Relaxed structures: Cs2LiNF6

Hydrostatic pressure was applied to Cs2LiNF6. The atoms and the lattice relaxed at each pressure.

Cs2LiNF6 (Fm-3m), unstable to distortion according to a learned potential, relaxed in HSE06 (our DFT code):
{"group": "Fm-3m", "cell": {"a": 8.489}, "sites": [["Cs", "8c", 0.25, 0.25, 0.25], ["F", "24e", 0, 0, 0.2848], ["Li", "4a", 0, 0, 0], ["N", "4b", 0, 0, 0.5]]}

Cs2LiNF6 (Fm-3m), unstable to distortion according to a learned potential, relaxed in PBEsol (our DFT code):
{"group": "Fm-3m", "cell": {"a": 8.389}, "sites": [["Cs", "8c", 0.25, 0.25, 0.25], ["F", "24e", 0, 0, 0.28], ["Li", "4a", 0, 0, 0], ["N", "4b", 0, 0, 0.5]]}

Cs2LiNF6 (Fm-3m), unstable to distortion according to a learned potential, relaxed in r2SCAN (our DFT code):
{"group": "Fm-3m", "cell": {"a": 8.442}, "sites": [["Cs", "8c", 0.25, 0.25, 0.25], ["F", "24e", 0, 0, 0.2808], ["Li", "4a", 0, 0, 0], ["N", "4b", 0, 0, 0.5]]}

Cs2LiNF6 (Fm-3m), unstable to distortion according to a learned potential, relaxed in r2SCANh (VASP):
{"group": "Fm-3m", "cell": {"a": 8.409}, "sites": [["Cs", "8c", 0.25, 0.25, 0.25], ["F", "24e", 0, 0, 0.2816], ["Li", "4a", 0, 0, 0], ["N", "4b", 0, 0, 0.5]]}

Cs2LiNF6 (Fm-3m), unstable to distortion according to a learned potential, relaxed in WC (SIESTA):
{"group": "Fm-3m", "cell": {"a": 8.302}, "sites": [["Cs", "8c", 0.25, 0.25, 0.25], ["F", "24e", 0, 0, 0.2767], ["Li", "4a", 0, 0, 0], ["N", "4b", 0, 0, 0.5]]}

Cs2LiNF6 (Fm-3m), at 3 GPa, relaxed in HSE06 (our DFT code):
{"group": "Fm-3m", "cell": {"a": 8.309}, "sites": [["Cs", "8c", 0.25, 0.25, 0.25], ["F", "24e", 0, 0, 0.281], ["Li", "4a", 0, 0, 0], ["N", "4b", 0, 0, 0.5]]}

Cs2LiNF6 (Fm-3m), at 3 GPa, relaxed in PBEsol (our DFT code):
{"group": "Fm-3m", "cell": {"a": 8.225}, "sites": [["Cs", "8c", 0.25, 0.25, 0.25], ["F", "24e", 0, 0, 0.2765], ["Li", "4a", 0, 0, 0], ["N", "4b", 0, 0, 0.5]]}

Cs2LiNF6 (Fm-3m), at 3 GPa, relaxed in r2SCAN (our DFT code):
{"group": "Fm-3m", "cell": {"a": 8.279}, "sites": [["Cs", "8c", 0.25, 0.25, 0.25], ["F", "24e", 0, 0, 0.2773], ["Li", "4a", 0, 0, 0], ["N", "4b", 0, 0, 0.5]]}

Cs2LiNF6 (Fm-3m), at 3 GPa, relaxed in r2SCANh (VASP):
{"group": "Fm-3m", "cell": {"a": 8.252}, "sites": [["Cs", "8c", 0.25, 0.25, 0.25], ["F", "24e", 0, 0, 0.2782], ["Li", "4a", 0, 0, 0], ["N", "4b", 0, 0, 0.5]]}

Cs2LiNF6 (Fm-3m), at 3 GPa, relaxed in WC (SIESTA):
{"group": "Fm-3m", "cell": {"a": 8.17}, "sites": [["Cs", "8c", 0.25, 0.25, 0.25], ["F", "24e", 0, 0, 0.2741], ["Li", "4a", 0, 0, 0], ["N", "4b", 0, 0, 0.5]]}

Cs2LiNF6 (Fm-3m), at 6 GPa, relaxed in HSE06 (our DFT code):
{"group": "Fm-3m", "cell": {"a": 8.175}, "sites": [["Cs", "8c", 0.25, 0.25, 0.25], ["F", "24e", 0, 0, 0.2782], ["Li", "4a", 0, 0, 0], ["N", "4b", 0, 0, 0.5]]}

Cs2LiNF6 (Fm-3m), at 6 GPa, relaxed in PBEsol (our DFT code):
{"group": "Fm-3m", "cell": {"a": 8.099}, "sites": [["Cs", "8c", 0.25, 0.25, 0.25], ["F", "24e", 0, 0, 0.2739], ["Li", "4a", 0, 0, 0], ["N", "4b", 0, 0, 0.5]]}

Cs2LiNF6 (Fm-3m), at 6 GPa, relaxed in r2SCAN (our DFT code):
{"group": "Fm-3m", "cell": {"a": 8.154}, "sites": [["Cs", "8c", 0.25, 0.25, 0.25], ["F", "24e", 0, 0, 0.2747], ["Li", "4a", 0, 0, 0], ["N", "4b", 0, 0, 0.5]]}

Cs2LiNF6 (Fm-3m), at 6 GPa, relaxed in r2SCANh (VASP):
{"group": "Fm-3m", "cell": {"a": 8.13}, "sites": [["Cs", "8c", 0.25, 0.25, 0.25], ["F", "24e", 0, 0, 0.2756], ["Li", "4a", 0, 0, 0], ["N", "4b", 0, 0, 0.5]]}

Cs2LiNF6 (Fm-3m), at 6 GPa, relaxed in WC (SIESTA):
{"group": "Fm-3m", "cell": {"a": 8.061}, "sites": [["Cs", "8c", 0.25, 0.25, 0.25], ["F", "24e", 0, 0, 0.272], ["Li", "4a", 0, 0, 0], ["N", "4b", 0, 0, 0.5]]}

Cs2LiNF6 (Fm-3m), at 9 GPa, relaxed in HSE06 (our DFT code):
{"group": "Fm-3m", "cell": {"a": 8.068}, "sites": [["Cs", "8c", 0.25, 0.25, 0.25], ["F", "24e", 0, 0, 0.2761], ["Li", "4a", 0, 0, 0], ["N", "4b", 0, 0, 0.5]]}

Cs2LiNF6 (Fm-3m), at 9 GPa, relaxed in PBEsol (our DFT code):
{"group": "Fm-3m", "cell": {"a": 7.999}, "sites": [["Cs", "8c", 0.25, 0.25, 0.25], ["F", "24e", 0, 0, 0.2719], ["Li", "4a", 0, 0, 0], ["N", "4b", 0, 0, 0.5]]}

Cs2LiNF6 (Fm-3m), at 9 GPa, relaxed in r2SCAN (our DFT code):
{"group": "Fm-3m", "cell": {"a": 8.054}, "sites": [["Cs", "8c", 0.25, 0.25, 0.25], ["F", "24e", 0, 0, 0.2727], ["Li", "4a", 0, 0, 0], ["N", "4b", 0, 0, 0.5]]}

Cs2LiNF6 (Fm-3m), at 9 GPa, relaxed in r2SCANh (VASP):
{"group": "Fm-3m", "cell": {"a": 8.034}, "sites": [["Cs", "8c", 0.25, 0.25, 0.25], ["F", "24e", 0, 0, 0.2736], ["Li", "4a", 0, 0, 0], ["N", "4b", 0, 0, 0.5]]}

Cs2LiNF6 (Fm-3m), at 9 GPa, relaxed in WC (SIESTA):
{"group": "Fm-3m", "cell": {"a": 7.974}, "sites": [["Cs", "8c", 0.25, 0.25, 0.25], ["F", "24e", 0, 0, 0.2703], ["Li", "4a", 0, 0, 0], ["N", "4b", 0, 0, 0.5]]}
